Relaxed structures: In2AlSe4

Biaxial strain was applied to In2AlSe4 in the (001) plane. Positive strain is tensile. Indices refer to the conventional cell of the ordered crystal (I-4). The atoms and the rest of the lattice relaxed, so that the only stress is the imposed one.

In2AlSe4 (I-4), -1.5% biaxial strain in the (001) plane, relaxed in r2SCAN (VASP):
{"group": "I-4", "cell": {"a": 6.044, "c": 11.164}, "sites": [["Al", "2d", 0, 0.5, 0.75], ["In", "2a", 0, 0, 0], ["In", "2c", 0, 0.5, 0.25], ["Se", "8g", 0.208, 0.2675, 0.6177]]}

In2AlSe4 (I-4), -1.5% biaxial strain in the (001) plane, relaxed in PBEsol (GPAW):
{"group": "I-4", "cell": {"a": 5.956, "c": 11.072}, "sites": [["Al", "2d", 0, 0.5, 0.75], ["In", "2a", 0, 0, 0], ["In", "2c", 0, 0.5, 0.25], ["Se", "8g", 0.2039, 0.2589, 0.6146]]}

In2AlSe4 (I-4), -0.75% biaxial strain in the (001) plane, relaxed in r2SCAN (VASP):
{"group": "I-4", "cell": {"a": 6.09, "c": 11.037}, "sites": [["Al", "2d", 0, 0.5, 0.75], ["In", "2a", 0, 0, 0], ["In", "2c", 0, 0.5, 0.25], ["Se", "8g", 0.2091, 0.2686, 0.6176]]}

In2AlSe4 (I-4), -0.75% biaxial strain in the (001) plane, relaxed in PBEsol (GPAW):
{"group": "I-4", "cell": {"a": 6.001, "c": 10.944}, "sites": [["Al", "2d", 0, 0.5, 0.75], ["In", "2a", 0, 0, 0], ["In", "2c", 0, 0.5, 0.25], ["Se", "8g", 0.2051, 0.26, 0.6144]]}

In2AlSe4 (I-4), +0.75% biaxial strain in the (001) plane, relaxed in r2SCAN (VASP):
{"group": "I-4", "cell": {"a": 6.182, "c": 10.771}, "sites": [["Al", "2d", 0, 0.5, 0.75], ["In", "2a", 0, 0, 0], ["In", "2c", 0, 0.5, 0.25], ["Se", "8g", 0.211, 0.2706, 0.6173]]}

In2AlSe4 (I-4), +0.75% biaxial strain in the (001) plane, relaxed in PBEsol (GPAW):
{"group": "I-4", "cell": {"a": 6.092, "c": 10.663}, "sites": [["Al", "2d", 0, 0.5, 0.75], ["In", "2a", 0, 0, 0], ["In", "2c", 0, 0.5, 0.25], ["Se", "8g", 0.2072, 0.2621, 0.614]]}

In2AlSe4 (I-4), +1.5% biaxial strain in the (001) plane, relaxed in r2SCAN (VASP):
{"group": "I-4", "cell": {"a": 6.228, "c": 10.628}, "sites": [["Al", "2d", 0, 0.5, 0.75], ["In", "2a", 0, 0, 0], ["In", "2c", 0, 0.5, 0.25], ["Se", "8g", 0.2119, 0.2714, 0.6171]]}

In2AlSe4 (I-4), +1.5% biaxial strain in the (001) plane, relaxed in PBEsol (GPAW):
{"group": "I-4", "cell": {"a": 6.137, "c": 10.509}, "sites": [["Al", "2d", 0, 0.5, 0.75], ["In", "2a", 0, 0, 0], ["In", "2c", 0, 0.5, 0.25], ["Se", "8g", 0.2081, 0.2629, 0.6137]]}

In2AlSe4 (I-4), +1.5% biaxial strain in the (001) plane, other dimensions held, relaxed in r2SCAN (VASP):
{"group": "I-4", "cell": {"a": 6.228, "c": 10.912}, "sites": [["Al", "2d", 0, 0.5, 0.75], ["In", "2a", 0, 0, 0], ["In", "2c", 0, 0.5, 0.25], ["Se", "8g", 0.2141, 0.2742, 0.6191]]}

In2AlSe4 (I-4), +1.5% biaxial strain in the (001) plane, other dimensions held, relaxed in PBEsol (GPAW):
{"group": "I-4", "cell": {"a": 6.137, "c": 10.797}, "sites": [["Al", "2d", 0, 0.5, 0.75], ["In", "2a", 0, 0, 0], ["In", "2c", 0, 0.5, 0.25], ["Se", "8g", 0.2105, 0.2657, 0.6159]]}
